Relaxed structures: RuIr2Si6

One point defect at a time was put into RuIr2Si6: Ru-on-Si antisite (next to 4 Ir); Si vacancy (next to 1 Ir, 3 Ru and 6 Si); Ir vacancy. The perfect cell has 36 atoms. Its lattice was held, and the atoms relaxed.

A neutral Ru-on-Si antisite (next to 4 Ir) in RuIr2Si6 (P-3m1), 36-atom cell, relaxed in r2SCAN (VASP):
{"group": "P3m1", "cell": {"a": 7.973, "c": 9.914}, "sites": [["Ir", "1a", 0, 0, 0.6701], ["Ir", "1b", "1/3", "2/3", 0.3413], ["Ir", "3d", 0.0006, 0.5003, 0.6621], ["Ir", "3d", 0.3364, 0.1682, 0.3317], ["Ru", "1a", 0, 0, 0.4168], ["Ru", "1c", "2/3", "1/3", 0.9912], ["Ru", "3d", 0.1663, 0.3326, 0.0053], ["Si", "1a", 0, 0, 0.9156], ["Si", "1b", "1/3", "2/3", 0.085], ["Si", "1b", "1/3", "2/3", 0.5836], ["Si", "1c", "2/3", "1/3", 0.2425], ["Si", "1c", "2/3", "1/3", 0.7494], ["Si", "3d", 0.005, 0.5025, 0.9161], ["Si", "3d", 0.1667, 0.3335, 0.7598], ["Si", "3d", 0.1687, 0.3374, 0.2475], ["Si", "3d", 0.3318, 0.1659, 0.5821], ["Si", "3d", 0.3411, 0.1706, 0.0818], ["Si", "3d", 0.5034, 0.0067, 0.4151]]}

A neutral Ru-on-Si antisite (next to 4 Ir) in RuIr2Si6 (P-3m1), 36-atom cell, relaxed in PBEsol (VASP):
{"group": "P3m1", "cell": {"a": 7.978, "c": 9.878}, "sites": [["Ir", "1a", 0, 0, 0.671], ["Ir", "1b", "1/3", "2/3", 0.3395], ["Ir", "3d", 0.0004, 0.5002, 0.662], ["Ir", "3d", 0.3357, 0.1678, 0.3321], ["Ru", "1a", 0, 0, 0.4172], ["Ru", "1c", "2/3", "1/3", 0.9923], ["Ru", "3d", 0.1664, 0.3328, 0.0049], ["Si", "1a", 0, 0, 0.9178], ["Si", "1b", "1/3", "2/3", 0.0841], ["Si", "1b", "1/3", "2/3", 0.5832], ["Si", "1c", "2/3", "1/3", 0.2433], ["Si", "1c", "2/3", "1/3", 0.7493], ["Si", "3d", 0.0044, 0.5022, 0.9167], ["Si", "3d", 0.1669, 0.3338, 0.759], ["Si", "3d", 0.1679, 0.3359, 0.2478], ["Si", "3d", 0.3307, 0.1654, 0.5826], ["Si", "3d", 0.3401, 0.1701, 0.0811], ["Si", "3d", 0.5031, 0.0061, 0.4145]]}

A neutral Si vacancy (next to 1 Ir, 3 Ru and 6 Si) in RuIr2Si6 (P-3m1), 36-atom cell, relaxed in r2SCAN (VASP):
{"group": "P3m1", "cell": {"a": 7.973, "c": 9.914}, "sites": [["Ir", "1a", 0, 0, 0.3114], ["Ir", "1c", "2/3", "1/3", 0.682], ["Ir", "3d", 0.1643, 0.3286, 0.6556], ["Ir", "3d", 0.5015, 0.003, 0.3383], ["Ru", "1b", "1/3", "2/3", 0.0032], ["Ru", "3d", 0.3197, 0.1599, 0.0093], ["Si", "1a", 0, 0, 0.5615], ["Si", "1b", "1/3", "2/3", 0.2492], ["Si", "1b", "1/3", "2/3", 0.7522], ["Si", "1c", "2/3", "1/3", 0.4272], ["Si", "1c", "2/3", "1/3", 0.9337], ["Si", "3d", 0.1638, 0.3277, 0.4099], ["Si", "3d", 0.1671, 0.3341, 0.905], ["Si", "3d", 0.3303, 0.1652, 0.7621], ["Si", "3d", 0.3384, 0.1692, 0.2492], ["Si", "3d", 0.502, 0.004, 0.0831], ["Si", "3d", 0.502, 0.004, 0.5859]]}

A neutral Si vacancy (next to 1 Ir, 3 Ru and 6 Si) in RuIr2Si6 (P-3m1), 36-atom cell, relaxed in PBEsol (VASP):
{"group": "P3m1", "cell": {"a": 7.978, "c": 9.878}, "sites": [["Ir", "1a", 0, 0, 0.3083], ["Ir", "1c", "2/3", "1/3", 0.6828], ["Ir", "3d", 0.164, 0.3281, 0.6555], ["Ir", "3d", 0.5014, 0.0029, 0.3384], ["Ru", "1b", "1/3", "2/3", 0.0021], ["Ru", "3d", 0.3197, 0.1598, 0.0094], ["Si", "1a", 0, 0, 0.5614], ["Si", "1b", "1/3", "2/3", 0.2489], ["Si", "1b", "1/3", "2/3", 0.7513], ["Si", "1c", "2/3", "1/3", 0.4273], ["Si", "1c", "2/3", "1/3", 0.9342], ["Si", "3d", 0.1634, 0.3268, 0.4089], ["Si", "3d", 0.167, 0.334, 0.907], ["Si", "3d", 0.3298, 0.1649, 0.7618], ["Si", "3d", 0.3394, 0.1697, 0.2494], ["Si", "3d", 0.5015, 0.003, 0.0823], ["Si", "3d", 0.5021, 0.0041, 0.587]]}

A neutral Ir vacancy in RuIr2Si6 (P-3m1), 36-atom cell, relaxed in r2SCAN (VASP):
{"group": "P3m1", "cell": {"a": 7.973, "c": 9.914}, "sites": [["Ir", "1c", "2/3", "1/3", 0.3086], ["Ir", "3d", 0.1698, 0.3397, 0.345], ["Ir", "3d", 0.3387, 0.1693, 0.67], ["Ru", "1a", 0, 0, 0.0156], ["Ru", "3d", 0.0617, 0.5308, 0.9914], ["Si", "1a", 0, 0, 0.2618], ["Si", "1a", 0, 0, 0.7633], ["Si", "1b", "1/3", "2/3", 0.445], ["Si", "1b", "1/3", "2/3", 0.83], ["Si", "1c", "2/3", "1/3", 0.0619], ["Si", "1c", "2/3", "1/3", 0.5666], ["Si", "3d", 0.0019, 0.5009, 0.7475], ["Si", "3d", 0.0058, 0.5029, 0.2406], ["Si", "3d", 0.162, 0.3241, 0.0996], ["Si", "3d", 0.1721, 0.3443, 0.5917], ["Si", "3d", 0.3346, 0.1673, 0.9223], ["Si", "3d", 0.3384, 0.1692, 0.4194]]}

A neutral Ir vacancy in RuIr2Si6 (P-3m1), 36-atom cell, relaxed in PBEsol (VASP):
{"group": "P3m1", "cell": {"a": 7.978, "c": 9.878}, "sites": [["Ir", "1b", "1/3", "2/3", 0.309], ["Ir", "3d", 0.0054, 0.5027, 0.6697], ["Ir", "3d", 0.3266, 0.1633, 0.3452], ["Ru", "1c", "2/3", "1/3", 0.0157], ["Ru", "3d", 0.136, 0.272, 0.9909], ["Si", "1a", 0, 0, 0.4441], ["Si", "1a", 0, 0, 0.8294], ["Si", "1b", "1/3", "2/3", 0.0617], ["Si", "1b", "1/3", "2/3", 0.5674], ["Si", "1c", "2/3", "1/3", 0.2625], ["Si", "1c", "2/3", "1/3", 0.7622], ["Si", "3d", 0.0011, 0.5006, 0.9229], ["Si", "3d", 0.0052, 0.5026, 0.4187], ["Si", "3d", 0.1637, 0.3274, 0.2406], ["Si", "3d", 0.1667, 0.3333, 0.7478], ["Si", "3d", 0.3207, 0.1604, 0.5931], ["Si", "3d", 0.3426, 0.1713, 0.0986]]}
